Relaxed structures: Y2NP

A uniaxial stress strained Y2NP along [1-100]. Positive strain is tensile. Indices refer to the conventional cell of the ordered crystal (R-3m). On the cubic axes of the simpler crystal in which N and P aren't told apart, [1-100] is of the type <211>. The atoms and the rest of the lattice relaxed, so that the only stress is the imposed one.

Y2NP (R-3m), -1.6% uniaxial strain along [1-100], relaxed in PBEsol (VASP):
{"group": "C2/m", "cell": {"a": 6.225, "b": 3.671, "c": 6.539, "beta": 108.67}, "sites": [["N", "2d", 0, 0.5, 0.5], ["P", "2a", 0, 0, 0], ["Y", "4i", 0.2419, 0, 0.7173]]}

Y2NP (R-3m), -0.8% uniaxial strain along [1-100], relaxed in PBEsol (VASP):
{"group": "C2/m", "cell": {"a": 6.275, "b": 3.662, "c": 6.529, "beta": 108.76}, "sites": [["N", "2d", 0, 0.5, 0.5], ["P", "2a", 0, 0, 0], ["Y", "4i", 0.2406, 0, 0.7175]]}

Y2NP (R-3m), +0.8% uniaxial strain along [1-100], relaxed in PBEsol (VASP):
{"group": "C2/m", "cell": {"a": 6.377, "b": 3.643, "c": 6.515, "beta": 109.0}, "sites": [["N", "2d", 0, 0.5, 0.5], ["P", "2a", 0, 0, 0], ["Y", "4i", 0.2377, 0, 0.7177]]}

Y2NP (R-3m), +1.6% uniaxial strain along [1-100], relaxed in PBEsol (VASP):
{"group": "C2/m", "cell": {"a": 6.427, "b": 3.633, "c": 6.51, "beta": 109.15}, "sites": [["N", "2d", 0, 0.5, 0.5], ["P", "2a", 0, 0, 0], ["Y", "4i", 0.2362, 0, 0.7179]]}

Y2NP (R-3m), +1.6% uniaxial strain along [1-100], other dimensions held, relaxed in PBEsol (VASP):
{"group": "C2/m", "cell": {"a": 6.427, "b": 3.652, "c": 6.533, "beta": 109.14}, "sites": [["N", "2d", 0, 0.5, 0.5], ["P", "2a", 0, 0, 0], ["Y", "4i", 0.2369, 0, 0.718]]}
